Relaxed structures: ZrTi7Si8

Biaxial strain was applied to ZrTi7Si8 in the (100) plane. Positive strain is tensile. Indices refer to the conventional cell of the ordered crystal (Amm2). The atoms and the rest of the lattice relaxed, so that the only stress is the imposed one.

ZrTi7Si8 (Amm2), -0.8% biaxial strain in the (100) plane, relaxed in PBEsol (Quantum ESPRESSO):
{"group": "Amm2", "cell": {"a": 3.664, "b": 14.834, "c": 8.601}, "sites": [["Si", "4d", 0, 0.1208, 0.0022], ["Si", "4d", 0, 0.1311, 0.467], ["Si", "4e", 0.5, 0.1271, 0.2342], ["Si", "4e", 0.5, 0.1311, 0.6898], ["Ti", "2a", 0, 0, 0.2482], ["Ti", "2b", 0.5, 0, 0.0076], ["Ti", "2b", 0.5, 0, 0.4797], ["Ti", "4d", 0, 0.2486, 0.7095], ["Ti", "4e", 0.5, 0.2385, 0.9547], ["Zr", "2a", 0, 0, 0.744]]}

ZrTi7Si8 (Amm2), -1.6% biaxial strain in the (100) plane, relaxed in PBEsol (Quantum ESPRESSO):
{"group": "Amm2", "cell": {"a": 3.693, "b": 14.714, "c": 8.532}, "sites": [["Si", "4d", 0, 0.1211, 0.999], ["Si", "4d", 0, 0.1311, 0.533], ["Si", "4e", 0.5, 0.1272, 0.7662], ["Si", "4e", 0.5, 0.1309, 0.3086], ["Ti", "2a", 0, 0, 0.7527], ["Ti", "2b", 0.5, 0, 0.5214], ["Ti", "2b", 0.5, 0, 0.9938], ["Ti", "4d", 0, 0.2483, 0.2892], ["Ti", "4e", 0.5, 0.2387, 0.0443], ["Zr", "2a", 0, 0, 0.2574]]}

ZrTi7Si8 (Amm2), -2.4% biaxial strain in the (100) plane, relaxed in PBEsol (Quantum ESPRESSO):
{"group": "Amm2", "cell": {"a": 3.725, "b": 14.595, "c": 8.462}, "sites": [["Si", "4d", 0, 0.1215, 0.0005], ["Si", "4d", 0, 0.131, 0.533], ["Si", "4e", 0.5, 0.1273, 0.7668], ["Si", "4e", 0.5, 0.1306, 0.3066], ["Ti", "2a", 0, 0, 0.754], ["Ti", "2b", 0.5, 0, 0.5226], ["Ti", "2b", 0.5, 0, 0.9957], ["Ti", "4d", 0, 0.2479, 0.2875], ["Ti", "4e", 0.5, 0.239, 0.0428], ["Zr", "2a", 0, 0, 0.2591]]}

ZrTi7Si8 (Amm2), -2.4% biaxial strain in the (100) plane, other dimensions held, relaxed in PBEsol (Quantum ESPRESSO):
{"group": "Amm2", "cell": {"a": 3.636, "b": 14.595, "c": 8.462}, "sites": [["Si", "4d", 0, 0.1215, 0], ["Si", "4d", 0, 0.1308, 0.5325], ["Si", "4e", 0.5, 0.1271, 0.7671], ["Si", "4e", 0.5, 0.1308, 0.3074], ["Ti", "2a", 0, 0, 0.7541], ["Ti", "2b", 0.5, 0, 0.5217], ["Ti", "2b", 0.5, 0, 0.996], ["Ti", "4d", 0, 0.2484, 0.2878], ["Ti", "4e", 0.5, 0.2394, 0.0434], ["Zr", "2a", 0, 0, 0.2578]]}
